Relaxed structures: YAlO3

In YAlO3, every Y atom was replaced by In or Bi. Each began in the structure of YAlO3, and the atoms and the lattice relaxed within its symmetry.

BiAlO3 (P63/mmc), unstable to distortion according to a learned potential, relaxed in PBE (ABINIT):
{"group": "P6_3/mmc", "cell": {"a": 3.536, "c": 12.155}, "sites": [["Al", "2c", "1/3", "2/3", 0.25], ["Bi", "2a", 0, 0, 0], ["O", "2b", 0, 0, 0.25], ["O", "4f", "1/3", "2/3", 0.0994]]}

BiAlO3 (P63/mmc), held on the lattice of YAlO3, relaxed in PBE (ABINIT):
{"group": "P6_3/mmc", "cell": {"a": 3.474, "c": 11.458}, "sites": [["Al", "2c", "1/3", "2/3", 0.25], ["Bi", "2a", 0, 0, 0], ["O", "2b", 0, 0, 0.25], ["O", "4f", "1/3", "2/3", 0.0971]]}
